Relaxed structures: Cs2Pb2Br3Cl3

Biaxial strain was applied to Cs2Pb2Br3Cl3 in the (0001) plane. Positive strain is tensile. Indices refer to the conventional cell of the ordered crystal (R-3m). On the cubic axes of the simpler crystal in which Br and Cl aren't told apart, (0001) is of the type {111}. The atoms and the rest of the lattice relaxed, so that the only stress is the imposed one.

Cs2Pb2Br3Cl3 (R-3m), unstable to distortion according to a learned potential, relaxed in PBEsol (GPAW):
{"group": "R-3m", "cell": {"a": 8.115, "c": 19.866}, "sites": [["Br", "9e", 0, 0.5, 0], ["Cl", "9d", 0, 0.5, 0.5], ["Cs", "3a", 0, 0, 0], ["Cs", "3b", 0, 0, 0.5], ["Pb", "6c", 0, 0, 0.2444]]}

Cs2Pb2Br3Cl3 (R-3m), -1% biaxial strain in the (0001) plane, relaxed in PBEsol (GPAW):
{"group": "R-3m", "cell": {"a": 8.034, "c": 20.147}, "sites": [["Br", "9e", 0, 0.5, 0], ["Cl", "9d", 0, 0.5, 0.5], ["Cs", "3a", 0, 0, 0], ["Cs", "3b", 0, 0, 0.5], ["Pb", "6c", 0, 0, 0.2445]]}

Cs2Pb2Br3Cl3 (R-3m), +1% biaxial strain in the (0001) plane, relaxed in PBEsol (GPAW):
{"group": "R-3m", "cell": {"a": 8.197, "c": 19.593}, "sites": [["Br", "9e", 0, 0.5, 0], ["Cl", "9d", 0, 0.5, 0.5], ["Cs", "3a", 0, 0, 0], ["Cs", "3b", 0, 0, 0.5], ["Pb", "6c", 0, 0, 0.2443]]}

Cs2Pb2Br3Cl3 (R-3m), +2% biaxial strain in the (0001) plane, relaxed in PBEsol (GPAW):
{"group": "R-3m", "cell": {"a": 8.278, "c": 19.328}, "sites": [["Br", "9e", 0, 0.5, 0], ["Cl", "9d", 0, 0.5, 0.5], ["Cs", "3a", 0, 0, 0], ["Cs", "3b", 0, 0, 0.5], ["Pb", "6c", 0, 0, 0.2442]]}

Cs2Pb2Br3Cl3 (R-3m), +2% biaxial strain in the (0001) plane, other dimensions held, relaxed in PBEsol (GPAW):
{"group": "R-3m", "cell": {"a": 8.278, "c": 19.866}, "sites": [["Br", "9e", 0, 0.5, 0], ["Cl", "9d", 0, 0.5, 0.5], ["Cs", "3a", 0, 0, 0], ["Cs", "3b", 0, 0, 0.5], ["Pb", "6c", 0, 0, 0.2444]]}
